Computed properties of MgLaAgGa2 (I-4m2)

This crystal was derived from MgLaAgSi2 (I-4m2) by replacing Si by Ga.

How was it computed?
r2SCAN: meta-GGA DFT (VASP), gave the structure
PBEsol: plane-wave DFT (VASP), relaxed for itself
PET-MAD-S 1.6: machine-learned potential, relaxed for itself
TPSS: meta-GGA DFT (VASP), relaxed for itself

Computing times, on virtual CPUs of a shared Intel Xeon server
Method | k-points | One run
r2SCAN (VASP) | 9×9×9 | not given
r2SCAN (GPAW) | 9×9×9 | 2.7 min on 8 CPUs
PBEsol (VASP) | 9×9×9 | not given
r2SCAN-L (VASP) | 9×9×9 | not given
TPSS (VASP) | 9×9×9 | not given
PET-MAD-S 1.6 | n/a | under 1 s on 1 CPU
One run is the wall time to compute the 5-atom cell from scratch, at fixed geometry with those k-points, plus any analysis of its bands, orbitals and charges, which differs between methods.

The density of states is a broadened average over interpolated bands, and can be 20% or more from the value at the Fermi level itself.

Where are the atoms?
The crystal is tetragonal (I-4m2). Its primitive cell in JSON:
{"lattice_angstrom": [[-4.3754, 0.0, 0.0], [0.0, 4.3754, 0.0], [2.1877, -2.1877, -5.653]], "species": ["Mg", "Ga", "Ga", "Ag", "La"], "fractional": [[0.25, 0.75, 0.5], [0.6087, 0.6087, 0.2175], [0.3913, 0.3913, 0.7825], [0.75, 0.25, 0.5], [0.0, 0.0, 0.0]]}

What does the calculation predict?
Formation energy (eV/atom): r2SCAN gives −0.519, PBEsol gives −0.478, PET-MAD-S 1.6 gives −0.539, TPSS gives −0.465
Volume per atom (Å³): r2SCAN gives 21.64, PBEsol gives 21.03, PET-MAD-S 1.6 gives 21.53, TPSS gives 21.55
Bulk modulus (GPa): PET-MAD-S 1.6 gives 67
Density of states at E_F (states/eV per atom): r2SCAN gives 0.43, PBEsol gives 0.50, TPSS gives 0.50

It has no band gap in r2SCAN.

What is known of its stability?
At 0 K, PET-MAD-S 1.6 finds no imaginary vibration in a supercell of 40 atoms.